Relaxed structures: OsSi4P4

A uniaxial stress strained OsSi4P4 along [010]. Positive strain is tensile. Indices refer to the conventional cell of the ordered crystal (P1). The atoms and the rest of the lattice relaxed, so that the only stress is the imposed one.

OsSi4P4 (P1), relaxed in r2SCAN:
9
Lattice="1.6241 0 4.6888 5.6367 0.0002 0.0035 0.4688 5.748 2.2538" pbc="T T T"
Os 5.636 0 0.004
P 0.505 1.839 1.474
Si 2.536 2.49 2.089
P 3.389 0.713 3.194
P 2.198 4.361 3.313
Si 5.575 1.314 3.66
Si 4.358 5.064 3.689
P 5.134 3.244 4.876
Si 7.188 3.961 5.513

OsSi4P4 (P1), relaxed in PBEsol:
9
Lattice="1.6116 -0.0004 4.6713 5.604 -0.0003 -0.0002 0.4642 5.7303 2.2452" pbc="T T T"
Os 0.016 0.003 0.006
P 0.491 1.826 1.461
Si 2.526 2.478 2.086
P 3.368 0.697 3.195
P 2.171 4.356 3.295
Si 5.546 1.31 3.643
Si 4.325 5.055 3.664
P 5.092 3.236 4.848
Si 7.148 3.951 5.489

OsSi4P4 (P1), -3% uniaxial strain along [010], relaxed in r2SCAN:
9
Lattice="1.5809 -0.0183 4.7298 5.4682 0.0152 0.0096 0.4735 5.7713 2.2454" pbc="T T T"
P 0.485 1.842 1.481
Si 2.49 2.505 2.099
Os 0.485 5.769 2.245
P 3.287 0.71 3.212
P 2.139 4.365 3.33
Si 5.42 1.33 3.684
Si 4.249 5.087 3.706
P 4.973 3.255 4.901
Si 7 3.973 5.55

OsSi4P4 (P1), -3% uniaxial strain along [010], relaxed in PBEsol:
9
Lattice="1.5685 -0.0223 4.7162 5.4358 0.0157 0.006 0.4699 5.7556 2.2341" pbc="T T T"
Os 0.025 0.001 0.005
P 0.471 1.83 1.468
Si 2.484 2.492 2.094
P 3.266 0.694 3.214
P 2.113 4.356 3.314
Si 5.394 1.328 3.669
Si 4.218 5.079 3.681
P 4.93 3.248 4.875
Si 6.962 3.961 5.529

OsSi4P4 (P1), -1.5% uniaxial strain along [010], relaxed in r2SCAN:
9
Lattice="1.6023 -0.0082 4.7088 5.5528 0.0073 0.0063 0.4705 5.759 2.2506" pbc="T T T"
P 0.495 1.84 1.477
Si 2.512 2.498 2.094
Os 0.477 5.758 2.251
P 3.338 0.712 3.203
P 2.168 4.364 3.322
Si 5.497 1.321 3.671
Si 4.303 5.075 3.698
P 5.054 3.249 4.889
Si 7.093 3.967 5.532

OsSi4P4 (P1), -1.5% uniaxial strain along [010], relaxed in PBEsol:
9
Lattice="1.5898 -0.0104 4.6934 5.5199 0.0072 0.0027 0.4662 5.7435 2.2408" pbc="T T T"
Os 0.021 0.002 0.005
P 0.481 1.828 1.465
Si 2.504 2.486 2.091
P 3.317 0.696 3.204
P 2.141 4.357 3.306
Si 5.469 1.318 3.656
Si 4.271 5.068 3.673
P 5.01 3.242 4.861
Si 7.054 3.956 5.51

OsSi4P4 (P1), +1.5% uniaxial strain along [010], relaxed in r2SCAN:
9
Lattice="1.6474 0.008 4.6713 5.7219 -0.0056 0.002 0.4694 5.7353 2.2572" pbc="T T T"
Os 5.714 -0.005 0.003
P 0.515 1.836 1.471
Si 2.561 2.483 2.085
P 3.442 0.714 3.186
P 2.231 4.358 3.306
Si 5.656 1.307 3.65
Si 4.417 5.053 3.682
P 5.217 3.238 4.867
Si 7.286 3.954 5.497

OsSi4P4 (P1), +1.5% uniaxial strain along [010], relaxed in PBEsol:
9
Lattice="1.635 0.0088 4.6515 5.688 -0.006 -0.0013 0.4649 5.7181 2.249" pbc="T T T"
Os 0.01 0.003 0.005
P 0.503 1.823 1.458
Si 2.551 2.472 2.083
P 3.42 0.699 3.188
P 2.203 4.356 3.287
Si 5.625 1.302 3.634
Si 4.384 5.045 3.656
P 5.175 3.231 4.838
Si 7.244 3.945 5.472

OsSi4P4 (P1), +3% uniaxial strain along [010], relaxed in r2SCAN:
9
Lattice="1.6709 0.0144 4.655 5.8065 -0.0107 0.001 0.471 5.7232 2.259" pbc="T T T"
Os 5.791 -0.008 0.002
P 0.526 1.833 1.468
Si 2.587 2.474 2.08
P 3.494 0.715 3.179
P 2.263 4.354 3.298
Si 5.739 1.302 3.642
Si 4.478 5.041 3.674
P 5.299 3.232 4.859
Si 7.385 3.948 5.482

OsSi4P4 (P1), +3% uniaxial strain along [010], relaxed in PBEsol:
9
Lattice="1.6578 0.0163 4.6328 5.7721 -0.0113 -0.0031 0.4659 5.7049 2.2512" pbc="T T T"
Os 0.005 0.004 0.006
P 0.513 1.821 1.454
Si 2.575 2.462 2.077
P 3.471 0.7 3.18
P 2.235 4.353 3.276
Si 5.706 1.295 3.624
Si 4.442 5.033 3.648
P 5.257 3.225 4.828
Si 7.342 3.94 5.454

OsSi4P4 (P1), +3% uniaxial strain along [010], other dimensions held, relaxed in r2SCAN:
9
Lattice="1.6732 0.0005 4.6893 5.8065 0.0005 0.0039 0.4833 5.7472 2.2545" pbc="T T T"
P 0.529 1.839 1.475
Si 2.594 2.486 2.084
P 3.493 0.718 3.197
P 2.273 4.368 3.31
Si 5.745 1.307 3.664
Si 4.494 5.062 3.686
Os 7.462 0.001 4.693
P 5.307 3.243 4.886
Si 7.398 3.962 5.511

OsSi4P4 (P1), +3% uniaxial strain along [010], other dimensions held, relaxed in PBEsol:
9
Lattice="1.6601 -0.0004 4.6715 5.7722 -0.0002 -0.0001 0.4783 5.7302 2.2452" pbc="T T T"
Os 0.004 0.003 0.005
P 0.515 1.826 1.462
Si 2.582 2.475 2.08
P 3.468 0.702 3.201
P 2.243 4.368 3.289
Si 5.712 1.298 3.649
Si 4.459 5.054 3.66
P 5.265 3.235 4.858
Si 7.355 3.952 5.485
